Relaxed structures: NaCuO2

The amount of F in NaCuO2 was varied, by putting it in place of one O atom in cells of 24, 12 and 8 atoms. In each cell the atoms and the lattice relaxed.

F substituting for O in NaCuO2 (C2/m), 8.33% F, spin-polarized, relaxed in PBE (Quantum ESPRESSO):
24
Lattice="6.6049 0 0.0589 0.159 4.1926 5.3217 0.159 -4.1926 5.3217" pbc="T T T"
F 3.073 0 1.388
Na 1.711 -1.434 2.695
Na 1.711 1.434 2.695
Na 5.116 0 2.757
O 0.359 -2.792 4.115
O 3.67 -1.357 4.079
O 0.404 0 4.131
O 3.67 1.357 4.079
O 0.359 2.792 4.115
Cu 3.473 -2.75 5.307
Cu 0.169 -1.398 5.334
Cu 3.447 0 5.32
Cu 0.169 1.398 5.334
Cu 3.473 2.75 5.307
O 3.238 -1.37 6.541
O 3.238 1.37 6.541
O 6.544 -2.802 6.594
O 6.57 0 6.601
O 6.544 2.802 6.594
Na 5.165 -1.377 8.01
Na 1.92 0 8.006
Na 5.165 1.377 8.01
O 3.844 0 9.472
Cu 6.902 0 10.697

F substituting for O in NaCuO2 (C2/m), 16.7% F, spin-polarized, relaxed in PBE (Quantum ESPRESSO) (doubtful):
12
Lattice="3.2751 -4.2292 0.0247 -3.2751 -4.2292 -0.0247 3.1248 0 -5.3189" pbc="T T T"
O 2.883 -7.089 -4.13
O 2.883 -1.369 -4.13
F 2.902 -4.229 -3.954
Na 1.517 -5.651 -2.656
Na 1.517 -2.807 -2.656
Na -1.605 -4.229 -2.622
O 0.205 -7.09 -1.268
O 0.205 -1.369 -1.268
O 0.268 -4.229 -1.172
Cu 0.024 -5.69 -0.032
Cu 3.239 -4.229 -0.015
Cu 0.024 -2.768 -0.032

F substituting for O in NaCuO2 (C2/m), 25% F, relaxed in PBE (Quantum ESPRESSO) (doubtful):
8
Lattice="3.282 1.429 0.034 -3.2651 4.2458 -0.033 0.1607 -1.4174 5.3687" pbc="T T T"
O -0.242 1.421 1.198
F -0.214 4.25 1.344
Na 1.674 1.458 2.673
Na -1.469 2.797 2.768
O 0.364 0.003 4.036
O 0.417 2.841 4.194
Cu 0.151 -1.354 5.314
Cu 0.181 1.359 5.319
